Relaxed structures: BaCl2

Films of BaCl2 with (110) faces were cut to different thicknesses. Each has the bulk's composition, and bare surfaces. The in-plane lattice was held at the bulk's, and all atoms relaxed.

BaCl2 (Fm-3m), relaxed in PBEsol+D3(BJ) (SIESTA):
{"group": "Fm-3m", "cell": {"a": 7.18}, "sites": [["Ba", "4a", 0, 0, 0], ["Cl", "8c", 0.25, 0.25, 0.25]]}

The (110) surface of BaCl2 (Fm-3m), 7.7 Å film, relaxed in PBE (Quantum ESPRESSO):
9
Lattice="5.2236 0 0 0 7.3872 0 0 0 18.1536" pbc="T T F"
Cl 0 1.912 6.453
Cl 0 5.476 6.453
Ba 2.612 3.694 6.646
Ba 0 0 9.077
Cl 2.612 1.825 9.077
Cl 2.612 5.562 9.077
Ba 2.612 3.694 11.508
Cl 0 1.912 11.7
Cl 0 5.476 11.7

The (110) surface of BaCl2 (Fm-3m), 7.7 Å film, relaxed in PBEsol+D3(BJ) (SIESTA):
9
Lattice="5.0779 0 0 0 7.1812 0 0 0 18.1536" pbc="T T F"
Cl 0 1.831 6.498
Cl 0 5.35 6.498
Ba 2.539 3.591 6.671
Ba 0 0 9.077
Cl 2.539 1.784 9.077
Cl 2.539 5.397 9.077
Ba 2.539 3.591 11.482
Cl 0 1.831 11.655
Cl 0 5.35 11.655

The (110) surface of BaCl2 (Fm-3m), 10.3 Å film, relaxed in PBE (Quantum ESPRESSO):
12
Lattice="5.2236 0 0 0 7.3872 0 0 0 20.7304" pbc="T T F"
Cl 0 1.921 6.389
Cl 0 5.466 6.389
Ba 2.612 3.694 6.715
Ba 0 0 8.869
Cl 2.612 1.832 9.126
Cl 2.612 5.555 9.126
Cl 0 1.862 11.605
Cl 0 5.525 11.605
Ba 2.612 3.694 11.861
Ba 0 0 14.015
Cl 2.612 1.773 14.342
Cl 2.612 5.614 14.342

The (110) surface of BaCl2 (Fm-3m), 10.3 Å film, relaxed in PBEsol+D3(BJ) (SIESTA):
12
Lattice="5.0779 0 0 0 7.1812 0 0 0 20.7304" pbc="T T F"
Cl 0 1.844 6.467
Cl 0 5.337 6.467
Ba 2.539 3.591 6.78
Ba 0 0 8.925
Cl 2.539 1.789 9.171
Cl 2.539 5.392 9.171
Cl 0 1.802 11.559
Cl 0 5.379 11.559
Ba 2.539 3.591 11.806
Ba 0 0 13.95
Cl 2.539 1.747 14.263
Cl 2.539 5.435 14.263

The (110) surface of BaCl2 (Fm-3m), 12.9 Å film, relaxed in PBE (Quantum ESPRESSO):
15
Lattice="5.2236 0 0 0 7.3872 0 0 0 23.3072" pbc="T T F"
Cl 0 1.916 6.389
Cl 0 5.471 6.389
Ba 2.612 3.694 6.652
Ba 0 0 8.928
Cl 2.612 1.83 9.071
Cl 2.612 5.557 9.071
Cl 0 1.835 11.654
Ba 2.612 3.694 11.654
Cl 0 5.552 11.654
Cl 2.612 1.83 14.236
Cl 2.612 5.557 14.236
Ba 0 0 14.379
Ba 2.612 3.694 16.655
Cl 0 1.916 16.918
Cl 0 5.471 16.918

The (110) surface of BaCl2 (Fm-3m), 12.9 Å film, relaxed in PBEsol+D3(BJ) (SIESTA):
15
Lattice="5.0779 0 0 0 7.1812 0 0 0 23.3072" pbc="T T F"
Cl 0 1.838 6.507
Cl 0 5.343 6.507
Ba 2.539 3.591 6.752
Ba 0 0 9.016
Cl 2.539 1.783 9.144
Cl 2.539 5.399 9.144
Cl 0 1.776 11.654
Ba 2.539 3.591 11.654
Cl 0 5.405 11.654
Cl 2.539 1.783 14.163
Cl 2.539 5.399 14.163
Ba 0 0 14.291
Ba 2.539 3.591 16.555
Cl 0 1.838 16.8
Cl 0 5.343 16.8

The (110) surface of BaCl2 (Fm-3m), 15.5 Å film, relaxed in PBE (Quantum ESPRESSO):
18
Lattice="5.2236 0 0 0 7.3872 0 0 0 25.884" pbc="T T F"
Cl 0 1.918 6.36
Cl 0 5.469 6.36
Ba 2.612 3.694 6.65
Ba 0 0 8.873
Cl 2.612 1.832 9.067
Cl 2.612 5.556 9.067
Cl 0 1.844 11.601
Cl 0 5.543 11.601
Ba 2.612 3.694 11.709
Ba 0 0 14.175
Cl 2.612 1.849 14.283
Cl 2.612 5.538 14.283
Cl 0 1.862 16.817
Cl 0 5.525 16.817
Ba 2.612 3.694 17.011
Ba 0 0 19.233
Cl 2.612 1.776 19.524
Cl 2.612 5.611 19.524

The (110) surface of BaCl2 (Fm-3m), 15.5 Å film, relaxed in PBEsol+D3(BJ) (SIESTA):
18
Lattice="5.0779 0 0 0 7.1812 0 0 0 25.884" pbc="T T F"
Cl 0 1.841 6.516
Cl 0 5.341 6.516
Ba 2.539 3.591 6.794
Ba 0 0 9.001
Cl 2.539 1.785 9.185
Cl 2.539 5.396 9.185
Cl 0 1.791 11.63
Cl 0 5.39 11.63
Ba 2.539 3.591 11.744
Ba 0 0 14.14
Cl 2.539 1.8 14.253
Cl 2.539 5.382 14.253
Cl 0 1.805 16.699
Cl 0 5.376 16.699
Ba 2.539 3.591 16.883
Ba 0 0 19.09
Cl 2.539 1.75 19.368
Cl 2.539 5.431 19.368
